Relaxed structures: FeCo4Ga5

Films of FeCo4Ga5 were cut with (110) or (101) faces. Each has the bulk's composition, and bare surfaces. Indices refer to the conventional cell of the ordered crystal (P4/mmm). On the cubic axes of the simpler crystal in which Fe and Co aren't told apart, (110) is of the type {110} and (101) is of the type {510}. The in-plane lattice was held at the bulk's, and all atoms relaxed.

The (110) surface of FeCo4Ga5 (P4/mmm), 8.0 Å film, spin-polarized, relaxed in PBEsol:
40
Lattice="14.1876 0 0 0 4.0205 0 0 0 19.0303" pbc="T T F"
Ga 1.614 0 6.186
Ga 12.574 0 6.186
Ga 4.309 0 6.292
Ga 7.094 0 6.311
Ga 9.879 0 6.292
Fe 0 2.01 6.644
Co 2.867 2.01 6.607
Co 5.688 2.01 6.614
Co 8.5 2.01 6.614
Co 11.321 2.01 6.607
Fe 0 0 8.12
Co 2.855 0 8.494
Co 5.68 0 8.511
Co 8.508 0 8.511
Co 11.333 0 8.494
Ga 4.277 2.01 8.53
Ga 7.094 2.01 8.53
Ga 9.911 2.01 8.53
Ga 1.472 2.01 8.589
Ga 12.716 2.01 8.589
Ga 1.472 0 10.442
Ga 12.716 0 10.442
Ga 4.277 0 10.501
Ga 7.094 0 10.5
Ga 9.911 0 10.501
Co 2.855 2.01 10.537
Co 5.68 2.01 10.52
Co 8.508 2.01 10.52
Co 11.333 2.01 10.537
Fe 0 2.01 10.91
Fe 0 0 12.387
Co 2.867 0 12.423
Co 5.688 0 12.416
Co 8.5 0 12.416
Co 11.321 0 12.423
Ga 4.309 2.01 12.739
Ga 7.094 2.01 12.72
Ga 9.879 2.01 12.739
Ga 1.614 2.01 12.845
Ga 12.574 2.01 12.845

The (101) surface of FeCo4Ga5 (P4/mmm), 11.1 Å film, spin-polarized, relaxed in PBEsol:
40
Lattice="14.4696 0 0 0 2.8429 0 0 0 23.5979" pbc="T T F"
Ga 0.916 1.421 6.542
Co 8.565 0 6.618
Co 11.269 0 7.115
Ga 3.906 1.421 7.119
Ga 6.799 1.421 7.412
Fe 13.644 0 7.455
Co 2.223 0 8.073
Ga 9.55 1.421 8.205
Co 5.122 0 8.621
Ga 12.172 1.421 8.834
Ga 0.516 1.421 9.238
Co 7.806 0 9.309
Ga 3.379 1.421 9.79
Co 10.512 0 9.97
Fe 13.371 0 10.382
Ga 6.151 1.421 10.368
Co 1.709 0 10.886
Ga 8.862 1.421 11.019
Co 4.485 0 11.471
Ga 11.693 1.421 11.566
Ga 14.454 1.421 12.032
Co 7.193 0 12.127
Ga 2.816 1.421 12.579
Co 9.969 0 12.712
Fe 12.776 0 13.216
Ga 5.527 1.421 13.23
Co 1.166 0 13.628
Ga 8.299 1.421 13.808
Co 3.872 0 14.289
Ga 11.162 1.421 14.36
Ga 13.975 1.421 14.764
Co 6.556 0 14.977
Ga 2.128 1.421 15.393
Co 9.455 0 15.525
Fe 12.504 0 16.143
Ga 4.879 1.421 16.186
Co 0.409 0 16.483
Ga 7.772 1.421 16.479
Co 3.113 0 16.98
Ga 10.762 1.421 17.056
